Orthorhombic YZr7 from first principles

This crystal was built from ScZr7 (Immm) by replacing Sc by Y.

Method
Structure relaxed by r2SCAN in the program VASP. Relaxed separately: PBEsol (VASP) and the machine-learned potential MACE-MPA-0.

Computing times, on virtual CPUs of a shared Intel Xeon server
Method | k-points | One run
r2SCAN (VASP) | 12×12×12 | not given
r2SCAN (GPAW) | 12×12×12 | 67 min on 8 CPUs
PBEsol (VASP) | 12×12×12 | not given
MACE-MPA-0 | n/a | under 1 s on 1 CPU
One run is the wall time to compute the 8-atom cell from scratch, at fixed geometry with those k-points, plus any analysis of its bands, orbitals and charges, which differs between methods.

The density of states is a broadened average over interpolated bands, and can be 20% or more from the value at the Fermi level itself.

Structure
The crystal is orthorhombic (Immm). Its primitive cell in JSON:
{"lattice_angstrom": [[3.2278, 0.0, 0.0], [-1.6139, 5.0023, 6.0784], [1.6139, -5.0023, 6.0784]], "species": ["Y", "Zr", "Zr", "Zr", "Zr", "Zr", "Zr", "Zr"], "fractional": [[0.0, 0.0, 0.0], [0.5, 0.5, 0.5], [0.5, 0.2495, 0.2495], [0.5, 0.7505, 0.7505], [0.2296, 0.5979, 0.1386], [0.7704, 0.4021, 0.8614], [0.7704, 0.1386, 0.5979], [0.2296, 0.8614, 0.4021]]}

Properties
Formation energy (eV/atom): r2SCAN gives 0.016, PBEsol gives 0.018, MACE-MPA-0 gives 0.040
Volume per atom (Å³): r2SCAN gives 24.54, PBEsol gives 23.40, MACE-MPA-0 gives 24.16
Bulk modulus (GPa): MACE-MPA-0 gives 78
Density of states at E_F (states/eV per atom): r2SCAN gives 0.68, PBEsol gives 0.84

It has no band gap in r2SCAN, and the states at the Fermi level are mainly Zr d.

Stability
At 0 K, MACE-MPA-0 finds no imaginary vibration in a supercell of 32 atoms.